Relaxed structures: MnRh2O4

Biaxial strain was applied to MnRh2O4 in the (001) plane. Positive strain is tensile. Indices refer to the conventional cell of the ordered crystal (Fd-3m). The atoms and the rest of the lattice relaxed, so that the only stress is the imposed one.

MnRh2O4 (Fd-3m), -2.4% biaxial strain in the (001) plane, spin-polarized, relaxed in PBEsol (VASP):
{"group": "I4_1/amd", "origin": 2, "cell": {"a": 5.894, "c": 8.801}, "sites": [["Mn", "4a", 0, 0.25, 0.875], ["O", "16h", 0, 0.014, 0.2678], ["Rh", "8d", 0, 0, 0.5]]}

MnRh2O4 (Fd-3m), -1.2% biaxial strain in the (001) plane, spin-polarized, relaxed in PBEsol (VASP):
{"group": "I4_1/amd", "origin": 2, "cell": {"a": 5.967, "c": 8.671}, "sites": [["Mn", "4a", 0, 0.25, 0.875], ["O", "16h", 0, 0.0182, 0.2645], ["Rh", "8d", 0, 0, 0.5]]}

MnRh2O4 (Fd-3m), +1.2% biaxial strain in the (001) plane, spin-polarized, relaxed in PBEsol (VASP):
{"group": "I4_1/amd", "origin": 2, "cell": {"a": 6.111, "c": 8.409}, "sites": [["Mn", "4a", 0, 0.25, 0.875], ["O", "16h", 0, 0.0265, 0.2578], ["Rh", "8d", 0, 0, 0.5]]}

MnRh2O4 (Fd-3m), +2.4% biaxial strain in the (001) plane, spin-polarized, relaxed in PBEsol (VASP):
{"group": "I4_1/amd", "origin": 2, "cell": {"a": 6.184, "c": 8.275}, "sites": [["Mn", "4a", 0, 0.25, 0.875], ["O", "16h", 0, 0.0304, 0.2543], ["Rh", "8d", 0, 0, 0.5]]}

MnRh2O4 (Fd-3m), +2.4% biaxial strain in the (001) plane, other dimensions held, spin-polarized, relaxed in PBEsol (VASP):
{"group": "I4_1/amd", "origin": 2, "cell": {"a": 6.184, "c": 8.54}, "sites": [["Mn", "4a", 0, 0.25, 0.875], ["O", "16h", 0, 0.0282, 0.2597], ["Rh", "8d", 0, 0, 0.5]]}
